Relaxed structures: InGa5AlP7

One point defect at a time was put into InGa5AlP7: Ga vacancy (site 1 of 5); Ga vacancy (site 3 of 5). The perfect cell has 28 atoms. Its lattice was held, and the atoms relaxed.

InGa5AlP7 (Imm2), relaxed in PBEsol:
{"group": "Imm2", "cell": {"a": 3.89, "b": 3.89, "c": 38.62}, "sites": [["Al", "2a", 0, 0, 0.9992], ["Ga", "2a", 0, 0, 0.1389], ["Ga", "2a", 0, 0, 0.2898], ["Ga", "2a", 0, 0, 0.4292], ["Ga", "2a", 0, 0, 0.5692], ["Ga", "2a", 0, 0, 0.8595], ["In", "2a", 0, 0, 0.7143], ["P", "2b", 0, 0.5, 0.0342], ["P", "2b", 0, 0.5, 0.1734], ["P", "2b", 0, 0.5, 0.3246], ["P", "2b", 0, 0.5, 0.4641], ["P", "2b", 0, 0.5, 0.604], ["P", "2b", 0, 0.5, 0.7553], ["P", "2b", 0, 0.5, 0.8943]]}

A neutral Ga vacancy (site 1 of 5) in InGa5AlP7 (Imm2), 28-atom cell, relaxed in PBEsol:
27
Lattice="-3.8895 3.8895 0 -3.8895 -3.8895 0 1.9448 1.9448 19.31" pbc="T T T"
P -5.834 -0.012 1.286
P -1.945 0.012 1.286
Ga -1.945 -1.945 2.639
Ga -1.945 1.945 2.657
P -3.886 -1.945 4.027
P -3.893 1.945 4.027
Ga -3.89 0 5.392
Ga 0 0 5.394
P -5.833 -0.001 6.768
P -1.946 0.001 6.768
Ga -1.945 -1.945 8.14
Ga -1.945 1.945 8.142
P -3.889 -1.953 9.499
P -3.89 1.953 9.499
In -3.89 0 11.099
In 0 0 11.129
P -1.962 0 12.72
P -1.928 3.889 12.72
Ga -1.945 -1.945 14.107
Ga -1.945 1.945 14.107
P 0 1.868 15.457
P -3.89 2.021 15.457
Ga -3.89 0 16.663
P -1.852 0 17.829
P -2.037 3.89 17.829
Al -1.945 -1.945 19.185
Al -1.945 1.945 19.184

A neutral Ga vacancy (site 3 of 5) in InGa5AlP7 (Imm2), 28-atom cell, relaxed in PBEsol:
27
Lattice="-3.8895 3.8895 0 -3.8895 -3.8895 0 1.9448 1.9448 19.31" pbc="T T T"
Al -3.89 0 0.058
Al 0 0 0.06
P -5.834 0.003 1.44
P -1.945 -0.003 1.44
Ga -1.945 -1.945 2.823
Ga -1.945 1.945 2.813
P -3.892 -1.945 4.183
P -3.887 1.945 4.183
Ga -3.89 0 5.58
Ga 0 0 5.581
P -5.834 0.02 6.917
P -1.945 -0.02 6.917
Ga -1.945 -1.945 8.28
P -3.677 1.945 9.24
P -0.212 1.945 9.24
In -3.89 0 10.863
In 0 0 10.863
P -1.945 -0.018 12.51
P -1.945 3.907 12.51
Ga -1.945 1.945 13.847
Ga -1.945 -1.945 13.876
P -3.884 1.945 15.242
P -0.006 1.944 15.242
Ga -3.89 0 16.61
Ga 0 0 16.611
P -1.946 -0.001 17.99
P -1.944 3.891 17.99
